Relaxed structures: HfTi3Si4

Films of HfTi3Si4 were cut with (010) or (110) faces. Each has the bulk's composition, and bare surfaces. Indices refer to the conventional cell of the ordered crystal (Pmc21). The in-plane lattice was held at the bulk's, and all atoms relaxed.

HfTi3Si4 (Pmc21), relaxed in r2SCAN+rVV10:
{"group": "Pmc2_1", "cell": {"a": 7.315, "b": 5.052, "c": 6.604}, "sites": [["Hf", "2b", 0.5, 0.3781, 0.3252], ["Si", "2a", 0, 0.0987, 0.9541], ["Si", "2b", 0.5, 0.108, 0.9578], ["Si", "4c", 0.2422, 0.3901, 0.0435], ["Ti", "2a", 0, 0.3795, 0.3238], ["Ti", "4c", 0.2484, 0.1237, 0.6761]]}

The (010) surface of HfTi3Si4 (Pmc21), 10.1 Å film, relaxed in r2SCAN:
32
Lattice="6.6215 0 0 0 7.3254 0 0 0 21.9817" pbc="T T F"
Si 3.124 1.792 6.389
Si 3.124 5.534 6.389
Hf 1.086 3.663 6.594
Ti 1.158 0 6.717
Si 3.568 3.663 7.766
Si 3.597 0 7.865
Ti 5.498 1.834 7.876
Ti 5.498 5.491 7.876
Si 0.284 0 9.025
Si 0.293 3.663 9.033
Ti 2.12 1.817 9.073
Ti 2.12 5.508 9.073
Ti 4.441 0 10.327
Hf 4.426 3.663 10.299
Si 6.318 1.784 10.456
Si 6.318 5.541 10.456
Si 3.008 1.784 11.526
Si 3.008 5.541 11.526
Ti 1.13 0 11.655
Hf 1.115 3.663 11.682
Ti 5.43 1.817 12.909
Si 3.603 3.663 12.949
Ti 5.43 5.508 12.909
Si 3.594 0 12.957
Si 0.286 0 14.116
Ti 2.187 1.834 14.106
Ti 2.187 5.491 14.106
Si 0.257 3.663 14.215
Ti 4.469 0 15.265
Hf 4.397 3.663 15.388
Si 6.435 1.792 15.593
Si 6.435 5.534 15.593

The (010) surface of HfTi3Si4 (Pmc21), 10.1 Å film, relaxed in PBEsol:
32
Lattice="6.5746 0 0 0 7.2984 0 0 0 21.9817" pbc="T T F"
Si 3.096 1.781 6.4
Si 3.096 5.517 6.4
Hf 1.064 3.649 6.609
Ti 1.142 0 6.73
Si 3.542 3.649 7.783
Si 3.573 0 7.892
Ti 5.46 1.826 7.899
Ti 5.46 5.472 7.899
Si 0.289 0 9.03
Si 0.296 3.649 9.043
Ti 2.11 1.812 9.075
Ti 2.11 5.486 9.075
Ti 4.415 0 10.333
Hf 4.398 3.649 10.303
Si 6.274 1.776 10.47
Si 6.274 5.523 10.47
Si 2.987 1.776 11.512
Si 2.987 5.523 11.512
Ti 1.127 0 11.649
Hf 1.11 3.649 11.679
Ti 5.397 1.812 12.907
Si 3.583 3.649 12.939
Ti 5.397 5.486 12.907
Si 3.576 0 12.951
Si 0.285 0 14.09
Ti 2.172 1.826 14.082
Ti 2.172 5.472 14.082
Si 0.255 3.649 14.198
Ti 4.429 0 15.252
Hf 4.351 3.649 15.373
Si 6.383 1.781 15.582
Si 6.383 5.517 15.582

The (010) surface of HfTi3Si4 (Pmc21), 10.1 Å film, relaxed in r2SCAN+rVV10:
32
Lattice="6.6046 0 0 0 7.3145 0 0 0 21.9817" pbc="T T F"
Si 3.116 1.789 6.389
Si 3.116 5.525 6.389
Hf 1.078 3.657 6.596
Ti 1.149 0 6.718
Si 3.559 3.657 7.77
Si 3.588 0 7.868
Ti 5.484 1.83 7.881
Ti 5.484 5.484 7.881
Si 0.285 0 9.027
Si 0.293 3.657 9.036
Ti 2.117 1.815 9.074
Ti 2.117 5.499 9.074
Ti 4.429 0 10.327
Hf 4.415 3.657 10.3
Si 6.303 1.782 10.458
Si 6.303 5.533 10.458
Si 3 1.782 11.524
Si 3 5.533 11.524
Ti 1.127 0 11.655
Hf 1.113 3.657 11.681
Ti 5.419 1.815 12.907
Si 3.596 3.657 12.946
Ti 5.419 5.499 12.907
Si 3.587 0 12.954
Si 0.285 0 14.114
Ti 2.182 1.83 14.101
Ti 2.182 5.484 14.101
Si 0.257 3.657 14.212
Ti 4.451 0 15.264
Hf 4.381 3.657 15.385
Si 6.418 1.789 15.592
Si 6.418 5.525 15.592

The (110) surface of HfTi3Si4 (Pmc21), 8.3 Å film, relaxed in r2SCAN:
32
Lattice="8.9032 0 0 0 6.6215 0 0 0 20.4886" pbc="T T F"
Si 8.61 0.26 6.551
Si 6.304 6.213 6.621
Hf 4.214 1.097 6.733
Ti 1.839 5.498 6.837
Si 5.696 3.141 7.517
Si 3.363 3.557 7.487
Ti 1.231 2.082 7.735
Ti 7.854 4.56 7.751
Ti 7.09 1.199 8.615
Si 2.743 0.302 8.67
Ti 4.873 5.446 8.725
Si 0.329 6.394 8.775
Si 8.626 3.01 9.596
Ti 4.198 2.135 9.725
Hf 1.954 4.469 9.663
Si 6.308 3.61 9.809
Si 5.755 0.299 10.679
Hf 1.206 1.159 10.826
Ti 7.865 5.446 10.764
Si 3.438 6.321 10.892
Si 2.831 3.083 11.714
Ti 7.19 2.135 11.763
Si 0.417 3.613 11.819
Ti 4.974 4.51 11.873
Ti 4.209 1.249 12.738
Ti 1.929 5.393 12.754
Si 8.7 0.246 13.001
Si 6.367 6.452 12.972
Ti 1.32 2.187 13.652
Hf 7.849 4.408 13.755
Si 5.76 2.902 13.867
Si 3.453 3.571 13.937

The (110) surface of HfTi3Si4 (Pmc21), 8.3 Å film, relaxed in PBEsol:
32
Lattice="8.8677 0 0 0 6.5746 0 0 0 20.4886" pbc="T T F"
Si 8.563 0.268 6.568
Si 6.257 6.141 6.646
Hf 4.183 1.087 6.733
Ti 1.825 5.462 6.86
Si 5.684 3.119 7.506
Si 3.351 3.531 7.513
Ti 1.22 2.078 7.738
Ti 7.839 4.519 7.752
Ti 7.051 1.184 8.623
Si 2.729 0.31 8.675
Ti 4.846 5.41 8.739
Si 0.317 6.352 8.789
Si 8.591 2.984 9.595
Ti 4.184 2.124 9.719
Hf 1.944 4.44 9.663
Si 6.281 3.588 9.81
Si 5.734 0.3 10.679
Hf 1.203 1.153 10.826
Ti 7.831 5.411 10.77
Si 3.424 6.271 10.894
Ti 7.169 2.123 11.749
Si 2.83 3.064 11.7
Si 0.418 3.597 11.814
Ti 4.964 4.471 11.866
Ti 4.176 1.232 12.736
Ti 1.928 5.366 12.75
Si 8.664 0.244 12.975
Si 6.331 6.407 12.982
Ti 1.322 2.175 13.629
Si 5.758 2.853 13.843
Hf 7.832 4.374 13.755
Si 3.452 3.555 13.92

The (110) surface of HfTi3Si4 (Pmc21), 8.3 Å film, relaxed in r2SCAN+rVV10:
32
Lattice="8.8897 0 0 0 6.6046 0 0 0 20.4886" pbc="T T F"
Si 8.594 0.265 6.553
Si 6.291 6.188 6.622
Hf 4.205 1.092 6.732
Ti 1.834 5.48 6.836
Si 5.69 3.133 7.513
Si 3.361 3.549 7.494
Ti 1.226 2.085 7.735
Ti 7.849 4.543 7.75
Ti 7.075 1.193 8.618
Si 2.735 0.304 8.669
Ti 4.864 5.433 8.73
Si 0.327 6.378 8.776
Si 8.612 3.002 9.599
Ti 4.191 2.132 9.724
Hf 1.951 4.458 9.664
Si 6.299 3.601 9.808
Si 5.746 0.299 10.681
Hf 1.204 1.156 10.824
Ti 7.854 5.434 10.765
Si 3.433 6.304 10.89
Si 2.828 3.076 11.713
Ti 7.181 2.131 11.759
Si 0.42 3.606 11.819
Ti 4.969 4.496 11.87
Ti 4.196 1.24 12.739
Ti 1.929 5.387 12.754
Si 8.684 0.246 12.994
Si 6.355 6.436 12.975
Ti 1.321 2.178 13.652
Hf 7.84 4.395 13.757
Si 5.754 2.886 13.867
Si 3.451 3.567 13.936
